Computed properties of Li3SbO4 (I4/mmm)

This crystal was derived from Li3TaO4 (I4/mmm) by replacing Ta by Sb.

How was it computed?
The geometry is from PBEsol (Quantum ESPRESSO, 50 Ry cutoff) under symmetry constraints. Single-point runs followed with the hybrid HSE06 (VASP) and r2SCAN (VASP). Values from the machine-learned potential SevenNet-0 follow a separate relaxation.

Computing times, on virtual CPUs of a shared Intel Xeon (Granite Rapids) server
Method | k-points | One run
PBEsol (Quantum ESPRESSO) | 8×8×8 | 2.1 min on 2 CPUs
r2SCAN (VASP) | 8×8×8 | not given
HSE06 (VASP) | 5×5×5 | not given
SevenNet-0 | n/a | under 1 s on 1 CPU
One run is the wall time to compute the 8-atom cell from scratch, at fixed geometry with those k-points, plus any analysis of its bands, orbitals and charges, which differs between methods.

The HSE06 k-mesh misses a band edge, which was reached by a step of 0.30 eV along the PBEsol bands.

Where are the atoms?
The crystal is tetragonal, I4/mmm (No. 139), with a = 4.147 Å, c = 8.546 Å. Its sites are Li 2b (0, 0, 1/2), 4d (0, 1/2, 1/4); O 4c (0, 1/2, 0), 4e (0, 0, 0.223); Sb 2a (0, 0, 0). Li has 6 O at 2.07 to 2.36 Å; Sb has 6 O at 1.91 to 2.07 Å.

What does the calculation predict?
Property | Method and value
Band gap (eV) | PBEsol gives 1.90, HSE06 gives 3.51, r2SCAN gives 2.46
Formation energy (eV/atom) | PBEsol gives −1.849, SevenNet-0 gives −1.834
Volume per atom (Å³) | PBEsol gives 9.19, SevenNet-0 gives 9.63
Bulk modulus (GPa) | SevenNet-0 gives 77
Harmonic-mean electron mass (m_e) | PBEsol gives 0.584, r2SCAN gives 0.623
Harmonic-mean hole mass (m_e) | PBEsol gives 1.23, r2SCAN gives 1.28

In PBEsol the gap is indirect; the valence edge is mainly O p; the conduction edge is mainly O p and Sb s.

What has been measured?
A sample of this composition has been made, with a cell that fits P2/c (Skakle et al., 1996).

What is known of its stability?
At 0 K, PBEsol finds it unstable, with imaginary vibration at the zone centre (down to 127i cm⁻¹).